Relaxed structures: Cu2Sc2S3Se

A uniaxial stress strained Cu2Sc2S3Se along [100]. Positive strain is tensile. Indices refer to the conventional cell of the ordered crystal (C2). On the tetragonal axes of the simpler crystal in which S and Se aren't told apart, [100] is of the type <101>. The atoms and the rest of the lattice relaxed, so that the only stress is the imposed one.

Cu2Sc2S3Se (C2), relaxed in PBEsol (Quantum ESPRESSO) (doubtful):
{"group": "C2", "cell": {"a": 12.476, "b": 5.503, "c": 5.339, "beta": 114.15}, "sites": [["Cu", "4c", 0.1312, 0.113, 0.3896], ["S", "2b", 0, 0.9023, 0.5], ["S", "4c", 0.249, 0.3686, 0.725], ["Sc", "4c", 0.1293, 0.6404, 0.8658], ["Se", "2a", 0, 0.3537, 0]]}

Cu2Sc2S3Se (C2), -1% uniaxial strain along [100], relaxed in PBEsol (Quantum ESPRESSO) (doubtful):
{"group": "C2", "cell": {"a": 12.361, "b": 5.535, "c": 5.363, "beta": 114.13}, "sites": [["Cu", "4c", 0.1313, 0.1139, 0.3883], ["S", "2b", 0, 0.9015, 0.5], ["S", "4c", 0.2488, 0.3674, 0.7254], ["Sc", "4c", 0.1295, 0.641, 0.8656], ["Se", "2a", 0, 0.3541, 0]]}

Cu2Sc2S3Se (C2), -2% uniaxial strain along [100], relaxed in PBEsol (Quantum ESPRESSO) (doubtful):
{"group": "C2", "cell": {"a": 12.236, "b": 5.565, "c": 5.381, "beta": 114.11}, "sites": [["Cu", "4c", 0.1315, 0.115, 0.387], ["S", "2b", 0, 0.9013, 0.5], ["S", "4c", 0.2489, 0.3658, 0.7254], ["Sc", "4c", 0.1299, 0.6415, 0.8648], ["Se", "2a", 0, 0.3543, 0]]}

Cu2Sc2S3Se (C2), -3% uniaxial strain along [100], relaxed in PBEsol (Quantum ESPRESSO) (doubtful):
{"group": "C2", "cell": {"a": 12.11, "b": 5.593, "c": 5.402, "beta": 114.17}, "sites": [["Cu", "4c", 0.1315, 0.1154, 0.3853], ["S", "2b", 0, 0.9013, 0.5], ["S", "4c", 0.2486, 0.3644, 0.7252], ["Sc", "4c", 0.1302, 0.6421, 0.8645], ["Se", "2a", 0, 0.3549, 0]]}

Cu2Sc2S3Se (C2), -3% uniaxial strain along [100], other dimensions held, relaxed in PBEsol (Quantum ESPRESSO) (doubtful):
{"group": "C2", "cell": {"a": 12.112, "b": 5.507, "c": 5.322, "beta": 113.59}, "sites": [["Cu", "4c", 0.1312, 0.1152, 0.3786], ["S", "2b", 0, 0.906, 0.5], ["S", "4c", 0.2485, 0.359, 0.7238], ["Sc", "4c", 0.1306, 0.6438, 0.86], ["Se", "2a", 0, 0.3579, 0]]}
